Relaxed structures: TaNb3N4

One point defect at a time was put into TaNb3N4: N vacancy (next to 5 Nb and 1 Ta); Nb vacancy (site 1 of 3); Ta-on-Nb antisite (site 1 of 3). The perfect cell has 32 atoms. Its lattice was held, and the atoms relaxed.

TaNb3N4 (Pmm2), relaxed in PBEsol (VASP):
{"group": "Pmm2", "cell": {"a": 2.932, "b": 5.723, "c": 5.078}, "sites": [["N", "2g", 0, 0.2499, 0.665], ["N", "2h", 0.5, 0.249, 0.1684], ["Nb", "1b", 0, 0.5, 0.3333], ["Nb", "1c", 0.5, 0, 0.8326], ["Nb", "1d", 0.5, 0.5, 0.8332], ["Ta", "1a", 0, 0, 0.3341]]}

A neutral N vacancy (next to 5 Nb and 1 Ta) in TaNb3N4 (Pmm2), 32-atom cell, relaxed in PBEsol (VASP):
31
Lattice="0 5.7227 5.0777 0 -5.7227 5.0777 5.8641 0 5.0777" pbc="T T T"
Ta 0 -0.001 1.69
N 0 -1.43 3.379
N 0 1.42 3.375
Nb 1.466 -2.86 4.229
Nb 1.467 -0.003 4.225
Nb 4.4 0.012 4.228
Nb 1.47 2.845 4.237
N 1.47 -4.301 5.934
N 1.461 -1.422 5.941
N 4.405 -1.424 5.924
N 1.471 1.424 5.935
N 4.394 1.421 5.934
N 1.459 4.299 5.924
Nb 0 -2.869 6.768
Nb 2.925 -2.856 6.773
Ta 0 0.016 6.763
Ta 2.927 -0.005 6.778
Nb 0 2.864 6.765
Nb 2.939 2.866 6.773
N 2.932 -4.295 8.459
N 2.92 -1.43 8.451
N 0 1.442 8.452
N 2.932 1.428 8.459
N 2.944 4.293 8.451
Nb 4.398 -2.86 9.307
Nb 1.464 0.012 9.306
Nb 4.397 -0.003 9.303
Nb 4.395 2.845 9.315
N 4.403 -1.422 11.019
N 4.393 1.424 11.012
Ta 2.937 -0.005 11.855

A neutral Nb vacancy (site 1 of 3) in TaNb3N4 (Pmm2), 32-atom cell, spin-polarized, relaxed in PBEsol (VASP):
{"group": "Fmm2", "cell": {"a": 11.445, "b": 11.728, "c": 10.155}, "sites": [["N", "8d", 0.1244, 0, 0.7909], ["N", "8d", 0.1268, 0, 0.2795], ["N", "16e", 0.1224, 0.2494, 0.292], ["N", "16e", 0.1252, 0.1243, 0.0407], ["N", "16e", 0.1282, 0.1326, 0.5483], ["Nb", "4a", 0, 0, 0.9578], ["Nb", "8b", 0.25, 0.25, 0.4612], ["Nb", "8c", 0, 0.2472, 0.4613], ["Nb", "8d", 0.2381, 0, 0.4578], ["Nb", "16e", 0.2499, 0.1252, 0.2078], ["Ta", "8c", 0, 0.122, 0.2078], ["Ta", "8c", 0, 0.1265, 0.7055]]}

A neutral Ta-on-Nb antisite (site 1 of 3) in TaNb3N4 (Pmm2), 32-atom cell, relaxed in PBEsol (VASP):
{"group": "Fmm2", "cell": {"a": 11.445, "b": 11.728, "c": 10.155}, "sites": [["N", "8d", 0.1242, 0, 0.2918], ["N", "8d", 0.1245, 0, 0.7909], ["N", "16e", 0.1246, 0.2499, 0.7907], ["N", "16e", 0.1247, 0.1243, 0.542], ["N", "16e", 0.1249, 0.1251, 0.0426], ["Nb", "4a", 0, 0, 0.9589], ["Nb", "8b", 0.25, 0.25, 0.4583], ["Nb", "8c", 0, 0.2499, 0.9584], ["Nb", "8d", 0.2496, 0, 0.9584], ["Nb", "16e", 0.25, 0.125, 0.7083], ["Ta", "4a", 0, 0, 0.4587], ["Ta", "8c", 0, 0.1248, 0.7081], ["Ta", "8c", 0, 0.1253, 0.208]]}
